Relaxed structures: AgGaTe2

In AgGaTe2, every Te atom was replaced by S or Se. Each began in the structure of AgGaTe2, and the atoms and the lattice relaxed within its symmetry.

AgGaS2 (I-42d), relaxed in LDA (SIESTA):
{"group": "I-42d", "cell": {"a": 5.619, "c": 10.405}, "sites": [["Ag", "4a", 0, 0, 0], ["Ga", "4b", 0, 0, 0.5], ["S", "8d", 0.2208, 0.25, 0.625]]}
